Relaxed structures: ZnSnO3

In ZnSnO3, one Zn atom in 8 was replaced by Na, Nb or Re. All runs used one cell of 40 atoms, in which the atoms and the lattice relaxed.

ZnSnO3 (R-3), relaxed in revPBE0:
{"group": "R-3", "cell": {"a": 5.315, "c": 14.213}, "sites": [["O", "18f", 0.0096, 0.7017, 0.2529], ["Sn", "6c", 0, 0, 0.3491], ["Zn", "6c", 0, 0, 0.1343]]}

Na substituting for Zn in ZnSnO3 (R-3), 1 in 8, spin-polarized, relaxed in r2SCAN:
{"group": "R3", "cell": {"a": 10.633, "c": 14.107}, "sites": [["Na", "3a", 0, 0, 0.8634], ["O", "9b", 0.0014, 0.8448, 0.7438], ["O", "9b", 0.0021, 0.3505, 0.7504], ["O", "9b", 0.0139, 0.8313, 0.0796], ["O", "9b", 0.0156, 0.177, 0.585], ["O", "9b", 0.0175, 0.6788, 0.5834], ["O", "9b", 0.1498, 0.4671, 0.5858], ["O", "9b", 0.1507, 0.0018, 0.2526], ["O", "9b", 0.1688, 0.6829, 0.0813], ["Sn", "3a", 0, 0, 0.3517], ["Sn", "3a", 0, 0, 0.652], ["Sn", "9b", 0.0005, 0.4992, 0.3503], ["Sn", "9b", 0.1665, 0.3344, 0.983], ["Zn", "3a", 0, 0, 0.1362], ["Zn", "9b", 0.1667, 0.3344, 0.1987], ["Zn", "9b", 0.1676, 0.3363, 0.4717]]}

Na substituting for Zn in ZnSnO3 (R-3), 1 in 8, spin-polarized, relaxed in PBEsol:
{"group": "R3", "cell": {"a": 10.65, "c": 14.079}, "sites": [["Na", "3a", 0, 0, 0.8644], ["O", "9b", 0.0009, 0.8448, 0.7441], ["O", "9b", 0.0017, 0.3506, 0.7511], ["O", "9b", 0.0145, 0.8319, 0.0802], ["O", "9b", 0.0156, 0.1775, 0.5842], ["O", "9b", 0.0176, 0.6791, 0.5828], ["O", "9b", 0.1498, 0.0009, 0.252], ["O", "9b", 0.1501, 0.4668, 0.5854], ["O", "9b", 0.1684, 0.6831, 0.0821], ["Sn", "3a", 0, 0, 0.3524], ["Sn", "3a", 0, 0, 0.6512], ["Sn", "9b", 0.0005, 0.4992, 0.3508], ["Sn", "9b", 0.1664, 0.3346, 0.9825], ["Zn", "3a", 0, 0, 0.1364], ["Zn", "9b", 0.1669, 0.3345, 0.1986], ["Zn", "9b", 0.1675, 0.3361, 0.4713]]}

Na substituting for Zn in ZnSnO3 (R-3), 1 in 8, spin-polarized, relaxed in r2SCAN+D3(BJ)-ATM:
{"group": "R3", "cell": {"a": 10.614, "c": 14.058}, "sites": [["Na", "3a", 0, 0, 0.8636], ["O", "9b", 0.0014, 0.8449, 0.7441], ["O", "9b", 0.002, 0.3506, 0.7505], ["O", "9b", 0.014, 0.8315, 0.0796], ["O", "9b", 0.0156, 0.177, 0.5849], ["O", "9b", 0.0175, 0.6789, 0.5832], ["O", "9b", 0.1499, 0.4671, 0.5856], ["O", "9b", 0.1506, 0.0017, 0.2524], ["O", "9b", 0.1686, 0.6827, 0.0815], ["Sn", "3a", 0, 0, 0.3518], ["Sn", "3a", 0, 0, 0.6521], ["Sn", "9b", 0.0005, 0.4991, 0.3505], ["Sn", "9b", 0.1666, 0.3345, 0.9827], ["Zn", "3a", 0, 0, 0.1363], ["Zn", "9b", 0.1666, 0.3345, 0.1985], ["Zn", "9b", 0.1676, 0.3362, 0.4718]]}

Nb substituting for Zn in ZnSnO3 (R-3), 1 in 8, relaxed in r2SCAN:
{"group": "R3", "cell": {"a": 10.714, "c": 14.282}, "sites": [["Nb", "3a", 0, 0, 0.8469], ["O", "9b", 0.0047, 0.6593, 0.2621], ["O", "9b", 0.0085, 0.3231, 0.0784], ["O", "9b", 0.0116, 0.825, 0.0857], ["O", "9b", 0.028, 0.2211, 0.5761], ["O", "9b", 0.155, 0.1533, 0.7617], ["O", "9b", 0.1561, 0.0034, 0.9246], ["O", "9b", 0.1578, 0.0129, 0.2526], ["O", "9b", 0.1749, 0.1543, 0.4182], ["Sn", "3a", 0, 0, 0.3439], ["Sn", "3a", 0, 0, 0.5864], ["Sn", "9b", 0.0019, 0.5017, 0.6548], ["Sn", "9b", 0.0084, 0.5086, 0.3526], ["Zn", "3a", 0, 0, 0.1258], ["Zn", "9b", 0.0115, 0.502, 0.1306], ["Zn", "9b", 0.0136, 0.5048, 0.8683]]}

Nb substituting for Zn in ZnSnO3 (R-3), 1 in 8, relaxed in PBEsol:
{"group": "R3", "cell": {"a": 10.728, "c": 14.244}, "sites": [["Nb", "3a", 0, 0, 0.8474], ["O", "9b", 0.0045, 0.6587, 0.2609], ["O", "9b", 0.0089, 0.3235, 0.0791], ["O", "9b", 0.012, 0.8256, 0.0861], ["O", "9b", 0.0284, 0.2214, 0.5757], ["O", "9b", 0.1544, 0.151, 0.761], ["O", "9b", 0.1549, 0.0028, 0.9235], ["O", "9b", 0.157, 0.0121, 0.252], ["O", "9b", 0.1759, 0.1547, 0.4194], ["Sn", "3a", 0, 0, 0.345], ["Sn", "3a", 0, 0, 0.5889], ["Sn", "9b", 0.0017, 0.5016, 0.6545], ["Sn", "9b", 0.0087, 0.5091, 0.3532], ["Zn", "3a", 0, 0, 0.1268], ["Zn", "9b", 0.0116, 0.5025, 0.1303], ["Zn", "9b", 0.0128, 0.5044, 0.8685]]}

Nb substituting for Zn in ZnSnO3 (R-3), 1 in 8, relaxed in r2SCAN+D3(BJ)-ATM:
{"group": "R3", "cell": {"a": 10.694, "c": 14.227}, "sites": [["Nb", "3a", 0, 0, 0.8465], ["O", "9b", 0.0042, 0.6586, 0.2614], ["O", "9b", 0.0089, 0.3235, 0.0788], ["O", "9b", 0.0119, 0.8251, 0.0859], ["O", "9b", 0.0273, 0.2206, 0.5764], ["O", "9b", 0.1551, 0.1534, 0.7613], ["O", "9b", 0.1569, 0.0044, 0.9248], ["O", "9b", 0.1575, 0.0127, 0.2523], ["O", "9b", 0.1752, 0.1546, 0.4183], ["Sn", "3a", 0, 0, 0.3442], ["Sn", "3a", 0, 0, 0.5874], ["Sn", "9b", 0.0019, 0.5016, 0.6545], ["Sn", "9b", 0.0077, 0.508, 0.3526], ["Zn", "3a", 0, 0, 0.1266], ["Zn", "9b", 0.0114, 0.5021, 0.131], ["Zn", "9b", 0.0133, 0.5049, 0.8679]]}

Nb substituting for Zn in ZnSnO3 (R-3), 1 in 8, relaxed in HSE06:
{"group": "R3", "cell": {"a": 10.715, "c": 14.363}, "sites": [["Nb", "3a", 0, 0, 0.8488], ["O", "9b", 0.0018, 0.1535, 0.9222], ["O", "9b", 0.0059, 0.6607, 0.2643], ["O", "9b", 0.0078, 0.3207, 0.0773], ["O", "9b", 0.0097, 0.8236, 0.0844], ["O", "9b", 0.0295, 0.2236, 0.5768], ["O", "9b", 0.1548, 0.1511, 0.7618], ["O", "9b", 0.1595, 0.0149, 0.2539], ["O", "9b", 0.1734, 0.1532, 0.4181], ["Sn", "3a", 0, 0, 0.3425], ["Sn", "3a", 0, 0, 0.5787], ["Sn", "9b", 0.0025, 0.5027, 0.656], ["Sn", "9b", 0.0131, 0.5124, 0.3539], ["Zn", "3a", 0, 0, 0.122], ["Zn", "9b", 0.0119, 0.5007, 0.1304], ["Zn", "9b", 0.0151, 0.5048, 0.87]]}

Re substituting for Zn in ZnSnO3 (R-3), 1 in 8, spin-polarized, relaxed in r2SCAN:
{"group": "R3", "cell": {"a": 10.682, "c": 14.164}, "sites": [["O", "9b", 0.0035, 0.6576, 0.2607], ["O", "9b", 0.0091, 0.3524, 0.7454], ["O", "9b", 0.0125, 0.8261, 0.0856], ["O", "9b", 0.0261, 0.2156, 0.5769], ["O", "9b", 0.1557, 0.1556, 0.76], ["O", "9b", 0.1563, 0.0112, 0.2521], ["O", "9b", 0.1625, 0.007, 0.9238], ["O", "9b", 0.1771, 0.6876, 0.0837], ["Re", "3a", 0, 0, 0.8455], ["Sn", "3a", 0, 0, 0.3462], ["Sn", "3a", 0, 0, 0.6021], ["Sn", "9b", 0.0023, 0.5014, 0.6528], ["Sn", "9b", 0.0049, 0.5057, 0.3521], ["Zn", "3a", 0, 0, 0.1283], ["Zn", "9b", 0.0096, 0.5021, 0.1325], ["Zn", "9b", 0.0112, 0.5041, 0.867]]}

Re substituting for Zn in ZnSnO3 (R-3), 1 in 8, spin-polarized, relaxed in PBEsol:
{"group": "R3", "cell": {"a": 10.695, "c": 14.121}, "sites": [["O", "9b", 0.0034, 0.6565, 0.2592], ["O", "9b", 0.0081, 0.3521, 0.7462], ["O", "9b", 0.0132, 0.8268, 0.0861], ["O", "9b", 0.0257, 0.2134, 0.5769], ["O", "9b", 0.1541, 0.1519, 0.7591], ["O", "9b", 0.1553, 0.0101, 0.2514], ["O", "9b", 0.1624, 0.0077, 0.9224], ["O", "9b", 0.1762, 0.6879, 0.0843], ["Re", "3a", 0, 0, 0.8461], ["Sn", "3a", 0, 0, 0.3474], ["Sn", "3a", 0, 0, 0.607], ["Sn", "9b", 0.0022, 0.5014, 0.652], ["Sn", "9b", 0.0048, 0.5056, 0.3529], ["Zn", "3a", 0, 0, 0.1295], ["Zn", "9b", 0.0099, 0.5029, 0.1327], ["Zn", "9b", 0.0102, 0.5038, 0.8669]]}

Re substituting for Zn in ZnSnO3 (R-3), 1 in 8, spin-polarized, relaxed in r2SCAN+D3(BJ)-ATM:
{"group": "R3", "cell": {"a": 10.665, "c": 14.114}, "sites": [["O", "9b", 0.0033, 0.6572, 0.2603], ["O", "9b", 0.009, 0.3526, 0.7458], ["O", "9b", 0.0125, 0.8261, 0.0857], ["O", "9b", 0.0256, 0.2157, 0.5773], ["O", "9b", 0.1557, 0.1554, 0.7596], ["O", "9b", 0.1561, 0.0112, 0.252], ["O", "9b", 0.1627, 0.0071, 0.9236], ["O", "9b", 0.1769, 0.6875, 0.0839], ["Re", "3a", 0, 0, 0.8453], ["Sn", "3a", 0, 0, 0.3465], ["Sn", "3a", 0, 0, 0.6017], ["Sn", "9b", 0.0023, 0.5015, 0.6526], ["Sn", "9b", 0.0048, 0.5055, 0.3523], ["Zn", "3a", 0, 0, 0.1287], ["Zn", "9b", 0.0095, 0.502, 0.1328], ["Zn", "9b", 0.0111, 0.5042, 0.8669]]}

Re substituting for Zn in ZnSnO3 (R-3), 1 in 8, spin-polarized, relaxed in revPBE0:
{"group": "R3", "cell": {"a": 10.711, "c": 14.313}, "sites": [["O", "9b", 0.0015, 0.8448, 0.7608], ["O", "9b", 0.0037, 0.6587, 0.2629], ["O", "9b", 0.0086, 0.3228, 0.0772], ["O", "9b", 0.0117, 0.8249, 0.0849], ["O", "9b", 0.0279, 0.2168, 0.5764], ["O", "9b", 0.1577, 0.0126, 0.2534], ["O", "9b", 0.1607, 0.0056, 0.9247], ["O", "9b", 0.1763, 0.1549, 0.416], ["Re", "3a", 0, 0, 0.8457], ["Sn", "3a", 0, 0, 0.3451], ["Sn", "3a", 0, 0, 0.6022], ["Sn", "9b", 0.0029, 0.5016, 0.6537], ["Sn", "9b", 0.0056, 0.5065, 0.3514], ["Zn", "3a", 0, 0, 0.1244], ["Zn", "9b", 0.0101, 0.5022, 0.1316], ["Zn", "9b", 0.0121, 0.5039, 0.8681]]}

Re substituting for Zn in ZnSnO3 (R-3), 1 in 8, spin-polarized, relaxed in HSE06:
{"group": "R3", "cell": {"a": 10.667, "c": 14.217}, "sites": [["O", "9b", 0.0012, 0.8448, 0.7607], ["O", "9b", 0.0036, 0.6584, 0.2622], ["O", "9b", 0.0092, 0.3233, 0.0776], ["O", "9b", 0.012, 0.8252, 0.085], ["O", "9b", 0.0273, 0.2167, 0.5767], ["O", "9b", 0.1571, 0.0123, 0.2529], ["O", "9b", 0.1612, 0.0061, 0.9245], ["O", "9b", 0.1766, 0.1553, 0.4163], ["Re", "3a", 0, 0, 0.8456], ["Sn", "3a", 0, 0, 0.3455], ["Sn", "3a", 0, 0, 0.602], ["Sn", "9b", 0.0028, 0.5016, 0.6532], ["Sn", "9b", 0.0053, 0.5062, 0.3517], ["Zn", "3a", 0, 0, 0.1262], ["Zn", "9b", 0.0099, 0.5022, 0.132], ["Zn", "9b", 0.0118, 0.504, 0.8673]]}
